Relaxed structures: Sc5In3N8

In Sc5In3N8, one Sc atom in 10 (site 3 of 4) was replaced by Ti, Zr or Sn. All runs used one cell of 32 atoms, in which the atoms and the lattice relaxed.

Sc5In3N8 (P2/m), relaxed in r2SCAN:
{"group": "P2/m", "cell": {"a": 6.411, "b": 3.237, "c": 9.133, "beta": 90.53}, "sites": [["In", "1e", 0.5, 0.5, 0], ["In", "2m", 0.2452, 0, 0.2526], ["N", "2m", 0.2415, 0, 0.9968], ["N", "2m", 0.2492, 0, 0.5069], ["N", "2n", 0.0121, 0.5, 0.749], ["N", "2n", 0.4971, 0.5, 0.7452], ["Sc", "1b", 0, 0.5, 0], ["Sc", "1f", 0, 0.5, 0.5], ["Sc", "1h", 0.5, 0.5, 0.5], ["Sc", "2m", 0.2518, 0, 0.7494]]}

Sc5In3N8 (P2/m), relaxed in PBEsol:
{"group": "P2/m", "cell": {"a": 6.374, "b": 3.223, "c": 9.092, "beta": 90.63}, "sites": [["In", "1e", 0.5, 0.5, 0], ["In", "2m", 0.2442, 0, 0.253], ["N", "2m", 0.2402, 0, 0.9963], ["N", "2m", 0.2491, 0, 0.5079], ["N", "2n", 0.0141, 0.5, 0.7489], ["N", "2n", 0.4967, 0.5, 0.7445], ["Sc", "1b", 0, 0.5, 0], ["Sc", "1f", 0, 0.5, 0.5], ["Sc", "1h", 0.5, 0.5, 0.5], ["Sc", "2m", 0.2523, 0, 0.7494]]}

Sc5In3N8 (P2/m), relaxed in r2SCAN+D3(BJ)-ATM:
{"group": "P2/m", "cell": {"a": 6.396, "b": 3.229, "c": 9.11, "beta": 90.54}, "sites": [["In", "1e", 0.5, 0.5, 0], ["In", "2m", 0.2451, 0, 0.2526], ["N", "2m", 0.2415, 0, 0.9969], ["N", "2m", 0.2492, 0, 0.5069], ["N", "2n", 0.0121, 0.5, 0.749], ["N", "2n", 0.4971, 0.5, 0.7453], ["Sc", "1b", 0, 0.5, 0], ["Sc", "1f", 0, 0.5, 0.5], ["Sc", "1h", 0.5, 0.5, 0.5], ["Sc", "2m", 0.2519, 0, 0.7495]]}

Ti substituting for Sc (site 3 of 4) in Sc5In3N8 (P2/m), 1 in 10, spin-polarized, relaxed in r2SCAN:
{"group": "C2/m", "cell": {"a": 12.801, "b": 6.457, "c": 11.089, "beta": 124.89}, "sites": [["In", "4i", 0.2491, 0.5, 0.9997], ["In", "8j", 0.0037, 0.2503, 0.2529], ["N", "4i", 0.1254, 0, 0.7479], ["N", "4i", 0.126, 0.5, 0.7482], ["N", "4i", 0.1286, 0.5, 0.247], ["N", "4i", 0.1313, 0, 0.2516], ["N", "8j", 0.1188, 0.2549, 0.0026], ["N", "8j", 0.1288, 0.25, 0.5071], ["Sc", "2a", 0, 0, 0], ["Sc", "2c", 0, 0, 0.5], ["Sc", "2d", 0, 0.5, 0.5], ["Sc", "4i", 0.2497, 0.5, 0.5], ["Sc", "8j", 0.2495, 0.2512, 0.2497], ["Ti", "2b", 0, 0.5, 0]]}

Ti substituting for Sc (site 3 of 4) in Sc5In3N8 (P2/m), 1 in 10, spin-polarized, relaxed in PBEsol (doubtful):
{"group": "C2/m", "cell": {"a": 12.748, "b": 6.42, "c": 11.025, "beta": 124.97}, "sites": [["In", "4i", 0.2497, 0.5, 0.9999], ["In", "8j", 0.0043, 0.2499, 0.2541], ["N", "4i", 0.1257, 0, 0.7483], ["N", "4i", 0.1264, 0.5, 0.2416], ["N", "4i", 0.1267, 0.5, 0.7487], ["N", "4i", 0.1316, 0, 0.2511], ["N", "8j", 0.1174, 0.2583, 0.0027], ["N", "8j", 0.1294, 0.2499, 0.508], ["Sc", "2a", 0, 0, 0], ["Sc", "2c", 0, 0, 0.5], ["Sc", "2d", 0, 0.5, 0.5], ["Sc", "4i", 0.2497, 0.5, 0.5002], ["Sc", "8j", 0.2498, 0.2508, 0.2503], ["Ti", "2b", 0, 0.5, 0]]}

Ti substituting for Sc (site 3 of 4) in Sc5In3N8 (P2/m), 1 in 10, spin-polarized, relaxed in r2SCAN+D3(BJ)-ATM:
{"group": "C2/m", "cell": {"a": 12.769, "b": 6.441, "c": 11.061, "beta": 124.88}, "sites": [["In", "4i", 0.2492, 0.5, 0.9997], ["In", "8j", 0.0037, 0.2503, 0.2529], ["N", "4i", 0.1253, 0, 0.7479], ["N", "4i", 0.126, 0.5, 0.7482], ["N", "4i", 0.1286, 0.5, 0.2469], ["N", "4i", 0.1313, 0, 0.2515], ["N", "8j", 0.1188, 0.2549, 0.0025], ["N", "8j", 0.1288, 0.25, 0.5071], ["Sc", "2a", 0, 0, 0], ["Sc", "2c", 0, 0, 0.5], ["Sc", "2d", 0, 0.5, 0.5], ["Sc", "4i", 0.2497, 0.5, 0.4999], ["Sc", "8j", 0.2496, 0.2512, 0.2496], ["Ti", "2b", 0, 0.5, 0]]}

Zr substituting for Sc (site 3 of 4) in Sc5In3N8 (P2/m), 1 in 10, relaxed in r2SCAN:
{"group": "C2/m", "cell": {"a": 12.856, "b": 6.484, "c": 11.136, "beta": 124.83}, "sites": [["In", "4i", 0.2483, 0, 0], ["In", "8j", 0.0043, 0.2485, 0.2563], ["N", "4i", 0.1254, 0.5, 0.7481], ["N", "4i", 0.1255, 0, 0.7481], ["N", "4i", 0.1289, 0.5, 0.2476], ["N", "4i", 0.1302, 0, 0.2503], ["N", "8j", 0.1212, 0.2518, 0.0028], ["N", "8j", 0.1286, 0.2501, 0.507], ["Sc", "2a", 0, 0, 0], ["Sc", "2c", 0, 0, 0.5], ["Sc", "2d", 0, 0.5, 0.5], ["Sc", "4i", 0.2499, 0, 0.4996], ["Sc", "8j", 0.2469, 0.2514, 0.7454], ["Zr", "2b", 0, 0.5, 0]]}

Zr substituting for Sc (site 3 of 4) in Sc5In3N8 (P2/m), 1 in 10, relaxed in PBEsol:
{"group": "C2/m", "cell": {"a": 12.78, "b": 6.456, "c": 11.073, "beta": 124.74}, "sites": [["In", "4i", 0.2483, 0, 0], ["In", "8j", 0.005, 0.2485, 0.2568], ["N", "4i", 0.1251, 0.5, 0.7474], ["N", "4i", 0.1255, 0, 0.7474], ["N", "4i", 0.13, 0.5, 0.2478], ["N", "4i", 0.1311, 0, 0.2504], ["N", "8j", 0.121, 0.2516, 0.0034], ["N", "8j", 0.1292, 0.2501, 0.5079], ["Sc", "2a", 0, 0, 0], ["Sc", "2c", 0, 0, 0.5], ["Sc", "2d", 0, 0.5, 0.5], ["Sc", "4i", 0.2499, 0, 0.4996], ["Sc", "8j", 0.2468, 0.2513, 0.7455], ["Zr", "2b", 0, 0.5, 0]]}

Zr substituting for Sc (site 3 of 4) in Sc5In3N8 (P2/m), 1 in 10, relaxed in r2SCAN+D3(BJ)-ATM:
{"group": "C2/m", "cell": {"a": 12.824, "b": 6.469, "c": 11.108, "beta": 124.83}, "sites": [["In", "4i", 0.2483, 0, 0], ["In", "8j", 0.0044, 0.2485, 0.2563], ["N", "4i", 0.1253, 0.5, 0.7481], ["N", "4i", 0.1255, 0, 0.748], ["N", "4i", 0.129, 0.5, 0.2477], ["N", "4i", 0.1302, 0, 0.2503], ["N", "8j", 0.1213, 0.2517, 0.0028], ["N", "8j", 0.1286, 0.2501, 0.5069], ["Sc", "2a", 0, 0, 0], ["Sc", "2c", 0, 0, 0.5], ["Sc", "2d", 0, 0.5, 0.5], ["Sc", "4i", 0.2499, 0, 0.4996], ["Sc", "8j", 0.2468, 0.2514, 0.7455], ["Zr", "2b", 0, 0.5, 0]]}

Sn substituting for Sc (site 3 of 4) in Sc5In3N8 (P2/m), 1 in 10, relaxed in r2SCAN:
{"group": "C2/m", "cell": {"a": 12.905, "b": 6.486, "c": 11.135, "beta": 125.13}, "sites": [["In", "4i", 0.2494, 0.5, 0.9997], ["In", "8j", 0.0041, 0.2484, 0.2561], ["N", "4i", 0.126, 0, 0.7478], ["N", "4i", 0.1261, 0.5, 0.7474], ["N", "4i", 0.1276, 0.5, 0.2473], ["N", "4i", 0.131, 0, 0.2502], ["N", "8j", 0.1203, 0.2531, 0.0001], ["N", "8j", 0.1292, 0.2499, 0.5074], ["Sc", "2a", 0, 0, 0], ["Sc", "2c", 0, 0, 0.5], ["Sc", "2d", 0, 0.5, 0.5], ["Sc", "4i", 0.2498, 0, 0.499], ["Sc", "8j", 0.2465, 0.2519, 0.745], ["Sn", "2b", 0, 0.5, 0]]}

Sn substituting for Sc (site 3 of 4) in Sc5In3N8 (P2/m), 1 in 10, relaxed in PBEsol:
{"group": "C2/m", "cell": {"a": 12.836, "b": 6.461, "c": 11.082, "beta": 125.03}, "sites": [["In", "4i", 0.2493, 0.5, 0.9997], ["In", "8j", 0.0047, 0.2483, 0.2567], ["N", "4i", 0.1257, 0.5, 0.7463], ["N", "4i", 0.126, 0, 0.7468], ["N", "4i", 0.1293, 0.5, 0.249], ["N", "4i", 0.1321, 0, 0.2504], ["N", "8j", 0.1204, 0.2522, 0.0003], ["N", "8j", 0.1296, 0.2499, 0.5083], ["Sc", "2a", 0, 0, 0], ["Sc", "2c", 0, 0, 0.5], ["Sc", "2d", 0, 0.5, 0.5], ["Sc", "4i", 0.2498, 0, 0.499], ["Sc", "8j", 0.2462, 0.252, 0.7449], ["Sn", "2b", 0, 0.5, 0]]}

Sn substituting for Sc (site 3 of 4) in Sc5In3N8 (P2/m), 1 in 10, relaxed in r2SCAN+D3(BJ)-ATM:
{"group": "C2/m", "cell": {"a": 12.873, "b": 6.47, "c": 11.106, "beta": 125.13}, "sites": [["In", "4i", 0.2495, 0.5, 0.9997], ["In", "8j", 0.0041, 0.2484, 0.2562], ["N", "4i", 0.126, 0, 0.7479], ["N", "4i", 0.1262, 0.5, 0.7475], ["N", "4i", 0.1275, 0.5, 0.247], ["N", "4i", 0.131, 0, 0.2501], ["N", "8j", 0.1204, 0.2531, 0.0001], ["N", "8j", 0.1292, 0.2499, 0.5074], ["Sc", "2a", 0, 0, 0], ["Sc", "2c", 0, 0, 0.5], ["Sc", "2d", 0, 0.5, 0.5], ["Sc", "4i", 0.2498, 0, 0.499], ["Sc", "8j", 0.2465, 0.2519, 0.7451], ["Sn", "2b", 0, 0.5, 0]]}
